Crystal record: Zn6S3Se2Te (P4/mmm)

This crystal was built from Pb6S3Se2Te (P4/mmm; itself made from Pb2SSe by substitution) by replacing Pb by Sn, then replacing Sn by Zn.

PBE: plane-wave DFT (VASP), gave the structure
SevenNet-l3i5: machine-learned potential, relaxed for itself

Computing times, on virtual CPUs of a shared server
Method | k-points | One run
PBE (VASP) | 7×7×2 | 4.4 min on 1 CPU
SevenNet-l3i5 | n/a | under 1 s on 1 CPU
One run is the wall time to compute the 12-atom cell from scratch, at fixed geometry with those k-points, plus any analysis of its bands, orbitals and charges, which differs between methods.

A machine-learned potential finds that this structure, once disturbed, distorts and gains at least 146 meV per atom. The density of states is a broadened average over interpolated bands, and can be 20% or more from the value at the Fermi level itself. The orbitals' densities at the program's own Fermi level add up to more than the PBE density of states. Two such values in three are over 10% too low, and some by half. The formation energy's elemental references include the S8 molecule.

The crystal is tetragonal (P4/mmm). Its primitive cell in POSCAR format:
Zn6S3Se2Te
1.0
3.7691 0 0
0 0 -3.7691
0 16.0163 0
S Se Te Zn
3 2 1 6
Direct
0 0 0.1766
0 0 0.5
0 0 0.8234
0.5 0.5 0.3383
0.5 0.5 0.6617
0.5 0.5 0
0 0 0
0.5 0.5 0.1786
0 0 0.3367
0.5 0.5 0.5
0 0 0.6633
0.5 0.5 0.8214

Property | PBE | SevenNet-l3i5
Formation energy (eV/atom) | −0.350 | −0.372
Volume per atom (Å³) | 18.96 | 19.01
Density of states within 0.4 eV of E_F (states/eV per atom) | 0.21 | n/a

It has no band gap in PBE.

At 0 K, SevenNet-l3i5 finds it unstable, with imaginary vibration at the zone centre (down to 115i cm⁻¹).